Crystal record: Mg4Au2In (R-3m)

The starting structure is a calculated one from the Alexandria database (agm005983190).

Method
r2SCAN: meta-GGA DFT (our DFT code), gave the structure
PBEsol: plane-wave DFT (our DFT code), relaxed for itself
MACE-MPA-0: machine-learned potential, relaxed for itself

Computing times, on virtual CPUs of a shared AMD EPYC server
Method | k-points | One run
r2SCAN (our DFT code) | 9×9×9 | 80 s on 1 CPU
r2SCAN (VASP) | 9×9×9 | not given
PBEsol (our DFT code) | 9×9×9 | 55 s on 1 CPU
r2SCAN+SOC (our DFT code) | 9×9×9 | 1.8 min on 2 CPUs
r2SCAN-L (VASP) | 9×9×9 | not given
HSE06 (our DFT code) | 9×9×9 | 56 s on 12 CPUs
HISS (our DFT code) | 9×9×9 | 63 s on 12 CPUs
MACE-MPA-0 | n/a | under 1 s on 1 CPU
One run is the wall time to compute the 7-atom cell from scratch, at fixed geometry with those k-points, plus any analysis of its bands, orbitals and charges, which differs between methods.

The density of states is a broadened average over interpolated bands, and can be 20% or more from the value at the Fermi level itself.

Structure
The crystal is trigonal, R-3m (No. 166, hexagonal axes), with a = 4.661 Å, c = 22.585 Å. Its sites are Mg 6c (0, 0, 0.1317), 6c (0, 0, 0.3886); In 3a (0, 0, 0); Au 6c (0, 0, 0.2516).

Stability
At 0 K, PBEsol finds no imaginary vibration at the zone centre, though MACE-MPA-0 finds a vibration that is very soft or unstable.

Properties
Property | Method and value
Formation energy (eV/atom) | r2SCAN gives −0.415, PBEsol gives −0.393, MACE-MPA-0 gives −0.391
Volume per atom (Å³) | r2SCAN gives 20.23, PBEsol gives 20.03, MACE-MPA-0 gives 20.79
Bulk modulus (GPa) | PBEsol gives 63, MACE-MPA-0 gives 46
Density of states at E_F (states/eV per atom) | r2SCAN gives 0.33, PBEsol gives 0.36
Highest phonon at Γ (cm⁻¹) | PBEsol gives 271, MACE-MPA-0 gives 253

It has no band gap in r2SCAN. It has none in HSE06 or HISS either.